Relaxed structures: LiSrCrF6

One point defect at a time was put into LiSrCrF6: Cr interstitial; Sr interstitial. The perfect cell has 27 atoms. Its lattice was held, and the atoms relaxed.

A neutral Cr interstitial in LiSrCrF6 (P312), 27-atom cell, spin-polarized, relaxed in r2SCAN (VASP):
{"group": "R32", "cell": {"a": 8.906, "c": 15.707}, "sites": [["Cr", "3b", 0, 0, 0.5], ["Cr", "9d", 0, 0.6676, 0], ["F", "18f", 0.07, 0.8678, 0.9277], ["F", "18f", 0.0868, 0.8737, 0.2609], ["F", "18f", 0.0965, 0.8999, 0.5806], ["Li", "3a", 0, 0, 0], ["Li", "6c", 0, 0, 0.3179], ["Sr", "9e", 0, 0.3695, 0.5]]}

A neutral Cr interstitial in LiSrCrF6 (P312), 27-atom cell, spin-polarized, relaxed in PBEsol (Quantum ESPRESSO):
{"group": "R32", "cell": {"a": 8.928, "c": 15.569}, "sites": [["Cr", "3b", 0, 0, 0.5], ["Cr", "9d", 0, 0.6674, 0], ["F", "18f", 0.0749, 0.8679, 0.9285], ["F", "18f", 0.0882, 0.8727, 0.2614], ["F", "18f", 0.0958, 0.8989, 0.5807], ["Li", "3a", 0, 0, 0], ["Li", "6c", 0, 0, 0.3181], ["Sr", "9e", 0, 0.3655, 0.5]]}

A neutral Sr interstitial in LiSrCrF6 (P312), 27-atom cell, spin-polarized, relaxed in r2SCAN (VASP):
28
Lattice="-2.5709 -4.4529 5.2356 5.1418 0 5.2356 -2.5709 4.4529 5.2356" pbc="T T T"
Li 0.068 -0.521 2.432
F 0.873 0.588 3.789
F 3.599 0.193 4.062
F -1.698 0.254 4.202
Li -0.027 0.404 5.327
F -1.013 1.97 6.015
F -0.107 -1.27 6.214
F -0.867 -4.05 6.549
F -2.808 0.037 6.545
F 1.26 0.965 6.586
F 4.008 0.786 6.87
Sr -1.951 -2.032 7.61
Sr 2.055 -0.885 7.733
Sr 0.349 2.875 7.811
F -1.86 2.421 8.773
F 0.056 -1.59 9.025
F 2.757 2.709 9.096
F -2.218 -0.176 9.399
F 0.871 0.993 9.515
F 2.854 -2.28 9.722
Li -0.396 -0.126 10.239
Cr -2.509 1.517 10.395
Cr 0.521 -2.828 10.536
Cr 2.482 1.47 10.509
F -0.064 -1.246 11.659
F -0.782 1.293 11.813
F 1.58 2.582 11.842
Sr 0.678 0.399 13.48

A neutral Sr interstitial in LiSrCrF6 (P312), 27-atom cell, spin-polarized, relaxed in PBEsol (Quantum ESPRESSO):
28
Lattice="-2.5774 -4.4642 5.1895 5.1549 0 5.1895 -2.5774 4.4642 5.1895" pbc="T T T"
Li 0.059 -0.53 2.43
F 0.807 0.642 3.711
F 3.567 0.213 4.013
F -1.753 0.276 4.164
Li -0.047 0.414 5.265
F -1.048 1.954 6.009
F -0.075 -1.302 6.125
F -0.82 -4.046 6.457
F -2.844 0.029 6.51
F 1.251 0.946 6.541
F 4.022 0.801 6.769
Sr -1.924 -2.04 7.467
Sr 2.061 -0.903 7.654
Sr 0.382 2.858 7.739
F -1.765 2.461 8.753
F 0.054 -1.607 8.929
F 2.712 2.738 9.076
F -2.211 -0.162 9.283
F 0.87 1.005 9.443
F 2.868 -2.275 9.601
Li -0.384 -0.135 10.143
Cr -2.467 1.506 10.284
Cr 0.525 -2.824 10.429
Cr 2.464 1.47 10.449
F -0.065 -1.275 11.561
F -0.757 1.295 11.743
F 1.588 2.578 11.796
Sr 0.665 0.378 13.4
